Relaxed structures: Ni2InBi

Films of Ni2InBi with (100) faces were cut to different thicknesses. Each has the bulk's composition, and bare surfaces. Indices refer to the conventional cell of the ordered crystal (Pmn21). The in-plane lattice was held at the bulk's, and all atoms relaxed.

Ni2InBi (Pmn21), relaxed in PBEsol (VASP):
{"group": "Pmn2_1", "cell": {"a": 4.014, "b": 6.383, "c": 5.287}, "sites": [["Bi", "2a", 0, 0.92, 0.3749], ["In", "2a", 0, 0.43, 0.1361], ["Ni", "2a", 0, 0.2948, 0.6366], ["Ni", "2a", 0, 0.7677, 0.8524]]}

The (100) surface of Ni2InBi (Pmn21), 4.0 Å film, relaxed in PBEsol (VASP):
8
Lattice="6.3842 0 0 0 5.2872 0 0 0 15.0158" pbc="T T F"
Bi 0.349 0 5.71
In 3.178 2.644 6.654
Ni 5.174 1.242 7.351
Ni 5.174 4.045 7.351
Ni 1.21 1.402 7.665
Ni 1.21 3.886 7.665
In 3.206 0 8.362
Bi 6.036 2.644 9.306

The (100) surface of Ni2InBi (Pmn21), 6.0 Å film, relaxed in PBEsol (VASP):
12
Lattice="6.3842 0 0 0 5.2872 0 0 0 17.0316" pbc="T T F"
Bi 0.516 4.685 6.244
Ni 4.451 0.628 6.662
Ni 1.494 1.922 6.693
In 3.675 3.309 6.684
In 2.707 0.607 8.516
Bi 5.927 1.892 8.516
Ni 1.496 3.626 8.516
Ni 5.271 4.512 8.516
Ni 1.494 1.922 10.339
In 3.675 3.309 10.347
Ni 4.451 0.628 10.37
Bi 0.516 4.685 10.788

The (100) surface of Ni2InBi (Pmn21), 8.1 Å film, relaxed in PBEsol (VASP):
16
Lattice="6.3842 0 0 0 5.2872 0 0 0 19.0474" pbc="T T F"
Bi 0.839 4.653 6.344
In 3.717 3.418 6.643
Ni 4.007 0.714 6.753
Ni 1.751 1.81 6.78
Bi 5.918 1.865 8.215
Ni 5.307 4.544 8.423
Ni 1.552 3.5 8.639
In 2.673 0.645 8.884
In 3.711 3.288 10.164
Ni 4.832 0.856 10.408
Ni 1.078 1.9 10.625
Bi 0.466 4.509 10.832
Ni 2.377 3.357 12.294
Ni 4.633 4.454 12.267
In 2.667 0.775 12.404
Bi 5.545 2.01 12.704
